Relaxed structures: CdSnSi2O6

Biaxial strain was applied to CdSnSi2O6 in the (001) plane. Positive strain is tensile. Indices refer to the conventional cell of the ordered crystal (C2/c). The atoms and the rest of the lattice relaxed, so that the only stress is the imposed one.

CdSnSi2O6 (C2/c), -2.4% biaxial strain in the (001) plane, relaxed in r2SCAN (VASP):
{"group": "C2/c", "cell": {"a": 10.405, "b": 8.968, "c": 5.499, "beta": 104.33}, "sites": [["Cd", "4e", 0, 0.3994, 0.25], ["O", "8f", 0.1103, 0.3836, 0.6667], ["O", "8f", 0.1394, 0.2349, 0.157], ["O", "8f", 0.1979, 0.0261, 0.5158], ["Si", "8f", 0.2286, 0.0919, 0.2554], ["Sn", "4e", 0, 0.1907, 0.75]]}

CdSnSi2O6 (C2/c), -2.4% biaxial strain in the (001) plane, relaxed in PBEsol (VASP):
{"group": "C2/c", "cell": {"a": 10.282, "b": 9.05, "c": 5.502, "beta": 104.13}, "sites": [["Cd", "4e", 0, 0.3994, 0.25], ["O", "8f", 0.112, 0.3905, 0.6661], ["O", "8f", 0.1398, 0.2373, 0.1574], ["O", "8f", 0.187, 0.027, 0.5142], ["Si", "8f", 0.2241, 0.0906, 0.2557], ["Sn", "4e", 0, 0.1958, 0.75]]}

CdSnSi2O6 (C2/c), -1.2% biaxial strain in the (001) plane, relaxed in r2SCAN (VASP):
{"group": "C2/c", "cell": {"a": 10.533, "b": 9.078, "c": 5.467, "beta": 104.64}, "sites": [["Cd", "4e", 0, 0.3981, 0.25], ["O", "8f", 0.1103, 0.3844, 0.6674], ["O", "8f", 0.1406, 0.2341, 0.1606], ["O", "8f", 0.1985, 0.0236, 0.5129], ["Si", "8f", 0.2296, 0.0922, 0.2549], ["Sn", "4e", 0, 0.1929, 0.75]]}

CdSnSi2O6 (C2/c), -1.2% biaxial strain in the (001) plane, relaxed in PBEsol (VASP):
{"group": "C2/c", "cell": {"a": 10.409, "b": 9.161, "c": 5.467, "beta": 104.43}, "sites": [["Cd", "4e", 0, 0.3984, 0.25], ["O", "8f", 0.1121, 0.3911, 0.667], ["O", "8f", 0.1407, 0.2364, 0.1612], ["O", "8f", 0.1877, 0.0246, 0.5122], ["Si", "8f", 0.225, 0.091, 0.2557], ["Sn", "4e", 0, 0.1977, 0.75]]}

CdSnSi2O6 (C2/c), +1.2% biaxial strain in the (001) plane, relaxed in r2SCAN (VASP):
{"group": "C2/c", "cell": {"a": 10.789, "b": 9.299, "c": 5.416, "beta": 105.48}, "sites": [["Cd", "4e", 0, 0.395, 0.75], ["O", "8f", 0.11, 0.3847, 0.1676], ["O", "8f", 0.1429, 0.2318, 0.6664], ["O", "8f", 0.2013, 0.0188, 0.0072], ["Si", "8f", 0.232, 0.0926, 0.7537], ["Sn", "4e", 0, 0.1964, 0.25]]}

CdSnSi2O6 (C2/c), +1.2% biaxial strain in the (001) plane, relaxed in PBEsol (VASP):
{"group": "C2/c", "cell": {"a": 10.662, "b": 9.384, "c": 5.413, "beta": 105.31}, "sites": [["Cd", "4e", 0, 0.396, 0.75], ["O", "8f", 0.1118, 0.3912, 0.1675], ["O", "8f", 0.1424, 0.2341, 0.6675], ["O", "8f", 0.1907, 0.0198, 0.0067], ["Si", "8f", 0.2274, 0.0916, 0.755], ["Sn", "4e", 0, 0.201, 0.25]]}

CdSnSi2O6 (C2/c), +2.4% biaxial strain in the (001) plane, relaxed in r2SCAN (VASP):
{"group": "C2/c", "cell": {"a": 10.917, "b": 9.409, "c": 5.396, "beta": 105.99}, "sites": [["Cd", "4e", 0, 0.3932, 0.75], ["O", "8f", 0.1095, 0.3838, 0.167], ["O", "8f", 0.1439, 0.2302, 0.6683], ["O", "8f", 0.2037, 0.0166, 0.0045], ["Si", "8f", 0.2336, 0.0928, 0.7531], ["Sn", "4e", 0, 0.1973, 0.25]]}

CdSnSi2O6 (C2/c), +2.4% biaxial strain in the (001) plane, relaxed in PBEsol (VASP):
{"group": "C2/c", "cell": {"a": 10.788, "b": 9.495, "c": 5.393, "beta": 105.84}, "sites": [["Cd", "4e", 0, 0.3945, 0.75], ["O", "8f", 0.1113, 0.3905, 0.1669], ["O", "8f", 0.1432, 0.2324, 0.6696], ["O", "8f", 0.1932, 0.0175, 0.004], ["Si", "8f", 0.2289, 0.0918, 0.7545], ["Sn", "4e", 0, 0.202, 0.25]]}

CdSnSi2O6 (C2/c), +2.4% biaxial strain in the (001) plane, other dimensions held, relaxed in r2SCAN (VASP):
{"group": "C2/c", "cell": {"a": 10.917, "b": 9.409, "c": 5.45, "beta": 105.34}, "sites": [["Cd", "4e", 0, 0.3922, 0.75], ["O", "8f", 0.11, 0.385, 0.1671], ["O", "8f", 0.1432, 0.229, 0.6687], ["O", "8f", 0.2037, 0.016, 0.0041], ["Si", "8f", 0.2331, 0.0919, 0.7528], ["Sn", "4e", 0, 0.1993, 0.25]]}

CdSnSi2O6 (C2/c), +2.4% biaxial strain in the (001) plane, other dimensions held, relaxed in PBEsol (VASP):
{"group": "C2/c", "cell": {"a": 10.788, "b": 9.495, "c": 5.446, "beta": 105.16}, "sites": [["Cd", "4e", 0, 0.3937, 0.75], ["O", "8f", 0.1117, 0.3912, 0.1668], ["O", "8f", 0.1422, 0.231, 0.6692], ["O", "8f", 0.1937, 0.0171, 0.0038], ["Si", "8f", 0.2286, 0.091, 0.7538], ["Sn", "4e", 0, 0.2037, 0.25]]}
